Tetragonal Hf4NiAl from first principles

Hf4NiAl was modelled from Zr4NiAl (I422) by replacing Zr by Hf.

Method
We optimised the atoms and lattice with plane-wave r2SCAN in our DFT code, keeping the symmetry. For comparison we relaxed it with the hybrid HSE06 (our DFT code).

Computing times, on virtual CPUs of a shared AMD EPYC server
Method | k-points | One run
r2SCAN (our DFT code) | 9×9×9 | 1.8 min on 1 CPU
rMS-RPBEl (VASP) | 9×9×9 | not given
r2SCAN+rVV10 (our DFT code) | 9×9×9 | 60 s on 1 CPU
HSE06 (our DFT code) | 7×7×7 | 87 s on 6 CPUs
One run is the wall time to compute the 6-atom cell from scratch, at fixed geometry with those k-points, plus any analysis of its bands, orbitals and charges, which differs between methods.

The properties listed below are for a state with no moment on Ni. The plasma energy is the unscreened one, from the bands' slopes on the Fermi surface, which was sampled on a fine grid of its own, and not on the k-mesh. It is not the plasmon's energy, which is shifted by transitions between bands. Among metals that have been measured, Drude fits to optical data mostly come within 10% of such values for simple and noble metals. They are up to about 40% lower for transition metals and their compounds, and lower still for strongly correlated ones. The mean over directions is a root mean square. Spin-orbit coupling can matter with Hf: in tests on metals with 5d elements, it lowered the plasma energy by 5% typically and 17% at most. The product ρλ of resistivity and mean free path follows from the Fermi surface alone, which was sampled on a fine grid of its own, and not on the k-mesh. It assumes one mean free path λ for all electrons, and gives neither ρ nor λ by itself. The smaller it is, the less resistivity a thin film's or wire's surfaces add. As a guide to real films it is rough: among metals that have been measured, fits to resistivity against thickness match it for some, and are larger for most, at times tenfold. The mean over directions is a harmonic one, and can be far from the value in any one direction: here the values in the basal plane and along c differ by a factor of up to 1.6. Spin-orbit coupling can matter with Hf: in tests on W and Pt, it raised ρλ by 10 to 25%. HSE06 tends to make a metal's bands too wide and its moments too large, so a GGA is often nearer to measurement.

Structure
The crystal is tetragonal (I422). Its primitive cell in extended XYZ format, in Å:
6
Lattice="-3.359 3.359 2.5102 3.359 -3.359 2.5102 3.359 3.359 -2.5102" pbc="T T T"
Al 0 0 2.51
Ni 0 0 0
Hf 2.315 -1.044 1.255
Hf 1.044 2.315 1.255
Hf 4.403 1.044 1.255
Hf -1.044 4.403 1.255

Stability
At 0 K, PBEsol in our DFT code finds an imaginary vibration in a supercell of 48 atoms, which may only come from too few k-points, though HSE06 finds no imaginary vibration at the zone centre.

Properties
Method | Formation energy (eV/atom) | Volume per atom (Å³) | Drude plasma energy (mean over directions), in eV | Resistivity times mean free path, ρλ (mean over directions), in 10⁻¹⁶ Ω m²
r2SCAN | −0.261 | 18.88 | 2.35 | 17.9
HSE06 | −0.229 | 19.11 | n/a | n/a

It has no band gap in r2SCAN, and the states at the Fermi level are mainly Hf d. It has none in HSE06 either.